Crystal record: SrCrGe3O9 (Cc)

The starting structure is that of BaSnGe3O9 (P-6c2), with Sn replaced by Cr, and Ba replaced by Sr.

VASP relaxed the atoms and the lattice in PBE+U, with PBE PAW potentials (O, Cr_pv, Ge_d, Sr_sv), a 520 eV cutoff, Gaussian smearing of 0.05 eV, U = 3.7 eV on Cr d and 4×4×2 k-points along the computed cell's own vectors. r2SCAN was run once at that geometry, with no U, from the same starting spins. Its potential for Cr has the 3p shell in the core. The spins are collinear and spin–orbit coupling is left out, so no moment has an orbital part. An atom's moment is the part within a sphere round it, so the atoms' moments needn't add up to the cell's. In a test, such moments on V to Ni lay typically 0.2 to 0.4 μB from measured ordered moments. In a test, a search of spin orders like the one below ended with antiparallel spins for three in four known antiferromagnets, and with parallel ones for seven in eight ferromagnets.

Computing times, on virtual CPUs of a shared Intel Xeon server
Method | k-points | Work | Runs | Total CPU time
PBE+U (VASP) | 4×4×2 | 1 cell of 28 atoms, relaxed | 16 | 18 h
r2SCAN (VASP) | 4×4×2 | 1 cell of 28 atoms, fixed geometry | 1 | 2.3 h
A total includes any relaxation, mostly from another method's geometry, and further runs for band edges, spin states, other properties or references, whose cells and meshes can differ.

The PBE+U formation energy is against the pure elements, each relaxed by the same method but with no U on Cr. It includes the fitted corrections of Wang et al. (2021) that the Materials Project uses: −0.687 eV for each O and −1.999 eV for each Cr. In a test on known compounds, such values lay typically 0.05 eV per atom from measured enthalpies, and over 0.18 in one case of ten. It doesn't show whether the crystal is stable against other compounds.

The crystal is monoclinic, Cc (No. 9), with a = 11.665 Å, b = 6.711 Å, c = 10.263 Å, β = 90.9°. These and the sites are of the conventional cell, and the computed one has 28 atoms.

Element | Site | Position | Spin moment in PBE+U (μB) | Spin moment in r2SCAN (μB)
O | 4a | 0.0257, 0.4330, 0.2513 | 0.00 | 0.00
O | 4a | 0.2031, 0.7485, 0.2556 | 0.00 | 0.00
O | 4a | 0.2711, 0.3237, 0.2449 | −0.01 | −0.01
O | 4a | 0.1304, 0.0956, 0.3984 | 0.00 | 0.01
O | 4a | 0.4833, 0.2664, 0.1059 | −0.01 | 0.00
O | 4a | 0.3842, 0.6510, 0.1023 | −0.01 | 0.01
O | 4a | 0.3904, 0.6380, 0.3941 | −0.02 | −0.01
O | 4a | 0.4854, 0.2593, 0.3963 | −0.06 | −0.06
O | 4a | 0.1235, 0.0987, 0.1072 | −0.06 | −0.06
Cr | 4a | 0.0004, 0.0104, 0.0006 | 2.11 | 2.06
Ge | 4a | 0.1265, 0.2353, 0.2553 | 0.01 | 0.01
Ge | 4a | 0.0544, 0.6949, 0.2495 | 0.01 | 0.01
Ge | 4a | 0.3200, 0.5747, 0.2470 | 0.00 | 0.01
Sr | 4a | 0.3322, 0.0104, 0.0012 | 0.00 | 0.00

Property | Method and value
Net spin moment of the 28-atom cell | PBE+U gives 4.00 μB, r2SCAN gives 4.00 μB
Formation energy | PBE+U gives −2.278 eV/atom
Volume | PBE+U gives 14.35 Å³ per atom

In PBE+U the state given has parallel spins, and a gap at the computed k-points. Its spins started with sizes of 4 μB on Cr. The crystal was first relaxed from a start with parallel spins, and one other pattern of signs was then tried at that geometry. The first state was taken further. The other had antiparallel spins that cancel, and lay 64 meV per atom of Cr above it. An order that wasn't tried may lie lower. While the symmetry was kept, the lowest of these states had partly filled d levels and no gap. So it was relaxed again with no symmetry, which lets the d orbitals fill otherwise. That lowered it by 22 meV per atom, and gave the structure and values here. The orders weren't compared again. Any distortions of under 0.02 Å were then averaged out. The crystal started in the space group P-6c2 and ended in Cc. That change may belong to this one state at 0 K, and need not be seen in a sample.